Relaxed structures: Rb2CdFCl3

In Rb2CdFCl3, a fraction x of the Rb atoms was replaced by K. Every composition used one cell of 7 atoms with 2 of these sites, and the atoms and the lattice relaxed.

Rb2CdFCl3 (Immm), relaxed in LDA (Quantum ESPRESSO):
{"group": "Immm", "cell": {"a": 4.37, "b": 5.044, "c": 16.025}, "sites": [["Cd", "2a", 0, 0, 0], ["Cl", "2d", 0, 0.5, 0], ["Cl", "4i", 0, 0, 0.1611], ["F", "2b", 0, 0.5, 0.5], ["Rb", "4i", 0, 0, 0.3572]]}

Rb2CdFCl3 (Immm), relaxed in r2SCAN+D3(BJ) (our DFT code):
{"group": "Immm", "cell": {"a": 4.424, "b": 5.176, "c": 16.552}, "sites": [["Cd", "2a", 0, 0, 0], ["Cl", "2d", 0, 0.5, 0], ["Cl", "4i", 0, 0, 0.1595], ["F", "2b", 0, 0.5, 0.5], ["Rb", "4i", 0, 0, 0.3561]]}

KRbCdFCl3 (Imm2), unstable to distortion according to a learned potential, relaxed in PBEsol (our DFT code):
{"group": "Imm2", "cell": {"a": 4.422, "b": 5.14, "c": 16.171}, "sites": [["Cd", "2a", 0, 0, 0.9989], ["Cl", "2a", 0, 0, 0.1598], ["Cl", "2a", 0, 0, 0.8374], ["Cl", "2b", 0, 0.5, 0.0062], ["F", "2b", 0, 0.5, 0.4946], ["K", "2a", 0, 0, 0.6443], ["Rb", "2a", 0, 0, 0.3589]]}

KRbCdFCl3 (Imm2), unstable to distortion according to a learned potential, relaxed in LDA (Quantum ESPRESSO):
{"group": "Imm2", "cell": {"a": 4.331, "b": 5.019, "c": 15.78}, "sites": [["Cd", "2a", 0, 0, 0.9986], ["Cl", "2a", 0, 0, 0.162], ["Cl", "2a", 0, 0, 0.8348], ["Cl", "2b", 0, 0.5, 0.0082], ["F", "2b", 0, 0.5, 0.4907], ["K", "2a", 0, 0, 0.6455], ["Rb", "2a", 0, 0, 0.3601]]}

KRbCdFCl3 (Imm2), unstable to distortion according to a learned potential, relaxed in OFR2 (VASP):
{"group": "Imm2", "cell": {"a": 4.407, "b": 5.126, "c": 16.137}, "sites": [["Cd", "2a", 0, 0, 0.9988], ["Cl", "2a", 0, 0, 0.1608], ["Cl", "2a", 0, 0, 0.8361], ["Cl", "2b", 0, 0.5, 0.0068], ["F", "2b", 0, 0.5, 0.4938], ["K", "2a", 0, 0, 0.6447], ["Rb", "2a", 0, 0, 0.359]]}

KRbCdFCl3 (Imm2), unstable to distortion according to a learned potential, relaxed in r2SCAN+D3(BJ) (our DFT code):
{"group": "Imm2", "cell": {"a": 4.387, "b": 5.146, "c": 16.281}, "sites": [["Cd", "2a", 0, 0, 0.9989], ["Cl", "2a", 0, 0, 0.1605], ["Cl", "2a", 0, 0, 0.8363], ["Cl", "2b", 0, 0.5, 0.0065], ["F", "2b", 0, 0.5, 0.4941], ["K", "2a", 0, 0, 0.6456], ["Rb", "2a", 0, 0, 0.3581]]}

KRbCdFCl3 (Imm2), unstable to distortion according to a learned potential, relaxed in HSE06 (our DFT code):
{"group": "Imm2", "cell": {"a": 4.438, "b": 5.229, "c": 16.493}, "sites": [["Cd", "2a", 0, 0, 0.9992], ["Cl", "2a", 0, 0, 0.1589], ["Cl", "2a", 0, 0, 0.8384], ["Cl", "2b", 0, 0.5, 0.0057], ["F", "2b", 0, 0.5, 0.4955], ["K", "2a", 0, 0, 0.6451], ["Rb", "2a", 0, 0, 0.3572]]}

K2CdFCl3 (Immm), unstable to distortion according to a learned potential, relaxed in PBEsol (our DFT code):
{"group": "Immm", "cell": {"a": 4.395, "b": 5.119, "c": 15.901}, "sites": [["Cd", "2a", 0, 0, 0], ["Cl", "2d", 0, 0.5, 0], ["Cl", "4i", 0, 0, 0.1636], ["F", "2b", 0, 0.5, 0.5], ["K", "4i", 0, 0, 0.3575]]}

K2CdFCl3 (Immm), unstable to distortion according to a learned potential, relaxed in LDA (Quantum ESPRESSO):
{"group": "Immm", "cell": {"a": 4.31, "b": 5.003, "c": 15.493}, "sites": [["Cd", "2a", 0, 0, 0], ["Cl", "2d", 0, 0.5, 0], ["Cl", "4i", 0, 0, 0.1661], ["F", "2b", 0, 0.5, 0.5], ["K", "4i", 0, 0, 0.358]]}

K2CdFCl3 (Immm), unstable to distortion according to a learned potential, relaxed in r2SCAN+D3(BJ) (our DFT code):
{"group": "Immm", "cell": {"a": 4.359, "b": 5.118, "c": 15.995}, "sites": [["Cd", "2a", 0, 0, 0], ["Cl", "2d", 0, 0.5, 0], ["Cl", "4i", 0, 0, 0.1645], ["F", "2b", 0, 0.5, 0.5], ["K", "4i", 0, 0, 0.3566]]}

K2CdFCl3 (Immm), unstable to distortion according to a learned potential, relaxed in HSE06 (our DFT code):
{"group": "Immm", "cell": {"a": 4.409, "b": 5.201, "c": 16.206}, "sites": [["Cd", "2a", 0, 0, 0], ["Cl", "2d", 0, 0.5, 0], ["Cl", "4i", 0, 0, 0.1628], ["F", "2b", 0, 0.5, 0.5], ["K", "4i", 0, 0, 0.3561]]}
